Relaxed structures: CoNi2Zn

Films of CoNi2Zn with (110) faces were cut to different thicknesses. Each has the bulk's composition, and bare surfaces. The in-plane lattice was held at the bulk's, and all atoms relaxed.

CoNi2Zn (P4/mmm), spin-polarized, relaxed in r2SCAN (VASP):
{"group": "P4/mmm", "cell": {"a": 2.535, "c": 6.929}, "sites": [["Co", "1a", 0, 0, 0], ["Ni", "2h", 0.5, 0.5, 0.2413], ["Zn", "1b", 0, 0, 0.5]]}

The (110) surface of CoNi2Zn (P4/mmm), 3.6 Å film, spin-polarized, relaxed in r2SCAN (VASP):
8
Lattice="6.9276 0 0 0 3.5852 0 0 0 14.7815" pbc="T T F"
Zn 3.464 1.793 6.333
Ni 1.736 0 6.59
Ni 5.192 0 6.59
Co 0 1.793 6.586
Co 0 0 8.196
Ni 1.736 1.793 8.192
Ni 5.192 1.793 8.192
Zn 3.464 0 8.449

The (110) surface of CoNi2Zn (P4/mmm), 3.6 Å film, spin-polarized, relaxed in PBEsol (VASP):
8
Lattice="6.8938 0 0 0 3.5631 0 0 0 14.7815" pbc="T T F"
Zn 3.447 1.782 6.313
Ni 1.754 0 6.593
Ni 5.14 0 6.593
Co 0 1.782 6.662
Co 0 0 8.119
Ni 1.754 1.782 8.188
Ni 5.14 1.782 8.188
Zn 3.447 0 8.469

The (110) surface of CoNi2Zn (P4/mmm), 5.3 Å film, spin-polarized, relaxed in r2SCAN (VASP):
12
Lattice="6.9276 0 0 0 3.5852 0 0 0 16.5631" pbc="T T F"
Zn 3.464 1.793 6.319
Ni 1.695 0 6.572
Ni 5.232 0 6.572
Co 0 1.793 6.584
Co 0 0 8.282
Zn 3.464 0 8.282
Ni 1.721 1.793 8.282
Ni 5.206 1.793 8.282
Ni 1.695 0 9.991
Ni 5.232 0 9.991
Co 0 1.793 9.979
Zn 3.464 1.793 10.244

The (110) surface of CoNi2Zn (P4/mmm), 5.3 Å film, spin-polarized, relaxed in PBEsol (VASP):
12
Lattice="6.8938 0 0 0 3.5631 0 0 0 16.5631" pbc="T T F"
Zn 3.447 1.782 6.313
Ni 1.676 0 6.57
Ni 5.218 0 6.57
Co 0 1.782 6.64
Co 0 0 8.282
Zn 3.447 0 8.282
Ni 1.714 1.782 8.282
Ni 5.179 1.782 8.282
Co 0 1.782 9.923
Ni 1.676 0 9.993
Ni 5.218 0 9.993
Zn 3.447 1.782 10.25

The (110) surface of CoNi2Zn (P4/mmm), 7.1 Å film, spin-polarized, relaxed in r2SCAN (VASP):
16
Lattice="6.9276 0 0 0 3.5852 0 0 0 18.3446" pbc="T T F"
Zn 3.464 1.793 6.307
Ni 1.678 0 6.565
Ni 5.249 0 6.565
Co 0 1.793 6.569
Zn 3.464 0 8.247
Co 0 0 8.288
Ni 1.697 1.793 8.273
Ni 5.23 1.793 8.273
Ni 1.697 0 10.072
Ni 5.23 0 10.072
Co 0 1.793 10.057
Zn 3.464 1.793 10.097
Co 0 0 11.776
Ni 1.678 1.793 11.78
Ni 5.249 1.793 11.78
Zn 3.464 0 12.038

The (110) surface of CoNi2Zn (P4/mmm), 7.1 Å film, spin-polarized, relaxed in PBEsol (VASP):
16
Lattice="6.8938 0 0 0 3.5631 0 0 0 18.3446" pbc="T T F"
Zn 3.447 1.782 6.308
Ni 1.672 0 6.576
Ni 5.222 0 6.576
Co 0 1.782 6.662
Zn 3.447 0 8.246
Co 0 0 8.257
Ni 1.695 1.782 8.287
Ni 5.199 1.782 8.287
Ni 1.695 0 10.058
Ni 5.199 0 10.058
Co 0 1.782 10.087
Zn 3.447 1.782 10.098
Co 0 0 11.683
Ni 1.672 1.782 11.769
Ni 5.222 1.782 11.769
Zn 3.447 0 12.037
